Computed properties of Lu6Zn5Si (Cmmm)

This crystal was derived from Sc6Zn5Al (Cmmm) by replacing Al by Si, then replacing Sc by Lu.

How was it computed?
r2SCAN: meta-GGA DFT (VASP), gave the structure
PBEsol: plane-wave DFT (GPAW), relaxed for itself
MACE-MPA-0: machine-learned potential, relaxed for itself

Computing times, on virtual CPUs of a shared Intel Xeon server
Method | k-points | One run
r2SCAN (VASP) | 7×7×5 | not given
r2SCAN (GPAW) | 7×7×5 | 23 min on 8 CPUs
PBEsol (GPAW) | 7×7×5 | 6.8 min on 8 CPUs
MACE-MPA-0 | n/a | under 1 s on 1 CPU
One run is the wall time to compute the 12-atom cell from scratch, at fixed geometry with those k-points, plus any analysis of its bands, orbitals and charges, which differs between methods.

The density of states is a broadened average over interpolated bands, and can be 20% or more from the value at the Fermi level itself.

Where are the atoms?
The crystal is orthorhombic (Cmmm). Its primitive cell in extended XYZ format, in Å:
12
Lattice="2.4356 -7.3497 0 2.4356 7.3497 0 0 0 6.8898" pbc="T T T"
Si 2.436 0 3.445
Lu 0 0 1.757
Lu 0 0 5.132
Lu 2.436 -2.427 1.718
Lu 2.436 2.427 5.172
Lu 2.436 2.427 1.718
Lu 2.436 -2.427 5.172
Zn 2.436 0 0
Zn 2.436 -4.909 0
Zn 2.436 4.909 0
Zn 2.436 -4.753 3.445
Zn 2.436 4.753 3.445

What does the calculation predict?
Method | Formation energy (eV/atom) | Volume per atom (Å³) | Bulk modulus (GPa) | Density of states within 0.4 eV of E_F (states/eV per atom)
r2SCAN | −0.430 | 20.56 | n/a | 0.55
PBEsol | −0.391 | 19.92 | n/a | 0.64
MACE-MPA-0 | −0.402 | 20.91 | 65 | n/a

It has no band gap in r2SCAN.

What is known of its stability?
At 0 K, MACE-MPA-0 finds no imaginary vibration in a supercell of 24 atoms.